Crystal record: YAu3P (I4mm)

This crystal was built from YRh3P (I4mm) by replacing Rh by Au.

Our DFT code relaxed the cell in PBEsol, with our DFT code's soft PAW datasets, plane waves to 420 eV, Gaussian smearing of 0.1 eV. A copy was also relaxed with the machine-learned potential PET-OMAD-S.

Computing times, on virtual CPUs of a shared AMD EPYC server
Method | k-points | One run
PBEsol (our DFT code) | 9×9×9 | 42 s on 1 CPU
mBEEF (VASP) | 9×9×9 | not given
HSEsol+SOC (our DFT code) | 7×7×7 | 2.4 min on 12 CPUs
PET-OMAD-S | n/a | under 1 s on 1 CPU
One run is the wall time to compute the 5-atom cell from scratch, at fixed geometry with those k-points, plus any analysis of its bands, orbitals and charges, which differs between methods.

A machine-learned potential finds that this structure, once disturbed, distorts and gains at least 49 meV per atom. The formation energy's elemental references include orthorhombic P. The plasma energy is the unscreened one, from the bands' slopes on the Fermi surface, which was sampled on a fine grid of its own, and not on the k-mesh. It is not the plasmon's energy, which is shifted by transitions between bands. Among metals that have been measured, Drude fits to optical data mostly come within 10% of such values for simple and noble metals. They are up to about 40% lower for transition metals and their compounds, and lower still for strongly correlated ones. The mean over directions is a root mean square. Spin-orbit coupling can matter with Au: in tests on metals with 5d elements, it lowered the plasma energy by 5% typically and 17% at most. The product ρλ of resistivity and mean free path follows from the Fermi surface alone, which was sampled on a fine grid of its own, and not on the k-mesh. It assumes one mean free path λ for all electrons, and gives neither ρ nor λ by itself. The smaller it is, the less resistivity a thin film's or wire's surfaces add. As a guide to real films it is rough: among metals that have been measured, fits to resistivity against thickness match it for some, and are larger for most, at times tenfold. The mean over directions is a harmonic one. Spin-orbit coupling can matter with Au: in tests on W and Pt, it raised ρλ by 10 to 25%.

data_YAu3P
_symmetry_space_group_name_H-M 'I4mm'
_symmetry_Int_Tables_number 107
_cell_length_a 4.065
_cell_length_b 4.065
_cell_length_c 11.488
_cell_angle_alpha 90
_cell_angle_beta 90
_cell_angle_gamma 90
loop_
_atom_site_label
_atom_site_fract_x
_atom_site_fract_y
_atom_site_fract_z
P1 0 0 0.386
Y1 0 0 0.9765
Au1 0 0 0.5878
Au2 0 0.5 0.2539

Property | PBEsol | PET-OMAD-S
Formation energy (eV/atom) | −0.543 | −0.553
Volume per atom (Å³) | 18.98 | 18.91
Drude plasma energy (mean over directions), in eV | 4.26 | n/a
Resistivity times mean free path, ρλ (mean over directions), in 10⁻¹⁶ Ω m² | 18.8 | n/a

It has no band gap in PBEsol. It has none in HSEsol+SOC either. r2SCAN in our DFT code has no result, as it relaxes the crystal to another structure. The hybrid HSE06 in our DFT code has no result, as it relaxes the crystal to another structure.

At 0 K, PBEsol finds no imaginary vibration at the zone centre, though PET-OMAD-S finds a vibration that is very soft or unstable.